Tetragonal LiAgAl2S4 from first principles

The starting structure is a calculated one from the Alexandria database (agm004852008).

How was it computed?
Our DFT code relaxed the cell in r2SCAN, with our DFT code's soft PAW datasets, plane waves to 500 eV, Gaussian smearing of 0.02 eV. That geometry also served for the hybrid HSE06 (our DFT code). A copy was also relaxed with PBEsol (our DFT code) and the machine-learned potential PET-OMat-S.

Computing times, on virtual CPUs of a shared Intel Xeon server
Method | k-points | One run
r2SCAN (our DFT code) | 5×5×5 | 2.1 min on 1 CPU
PBEsol (our DFT code) | 5×5×5 | 27 s on 1 CPU
LAK (VASP) | 5×5×5 | not given
HSE06 (our DFT code) | 3×3×3 | 67 s on 1 CPU
HISS (our DFT code) | 3×3×3 | 78 s on 1 CPU
PET-OMat-S | n/a | under 1 s on 1 CPU
One run is the wall time to compute the 8-atom cell from scratch, at fixed geometry with those k-points, plus any analysis of its bands, orbitals and charges, which differs between methods.

The formation energy's elemental references include the S8 molecule.

What does the calculation predict?
Property | r2SCAN | HSE06 | PBEsol | PET-OMat-S
Band gap (eV) | 2.89 | 3.47 | 2.28 | n/a
Formation energy (eV/atom) | −1.187 | n/a | −1.011 | −1.013
Volume per atom (Å³) | 20.35 | n/a | 19.95 | 20.67
Mean static permittivity | 7.0 | n/a | 7.6 | n/a
Bulk modulus (GPa) | n/a | n/a | 61 | 56
Harmonic-mean electron mass (m_e) | 0.305 | n/a | 0.282 | n/a
Long-wavelength refractive index | 2.15 | n/a | 2.28 | n/a

In r2SCAN the gap is indirect; the valence edge is mainly S p and Ag d; the conduction edge is mainly S s and Al s.

What is known of its stability?
At 0 K, r2SCAN finds no imaginary vibration at the zone centre.

Where are the atoms?
The crystal is tetragonal (I-42m). Its primitive cell in POSCAR format:
LiAgAl2S4
1.0
-5.2574 0 0
0 5.2574 0
2.6287 -2.6287 -5.8901
Li Al S Ag
1 2 4 1
Direct
0 0 0
0.25 0.75 0.5
0.75 0.25 0.5
0.6212 0.6212 0.722
0.3788 0.8993 0.278
0.1007 0.1007 0.722
0.8993 0.3788 0.278
0.5 0.5 0

Li has 4 S at 2.42 Å; Al has 4 S at 2.27 Å; Ag has 4 S at 2.53 Å.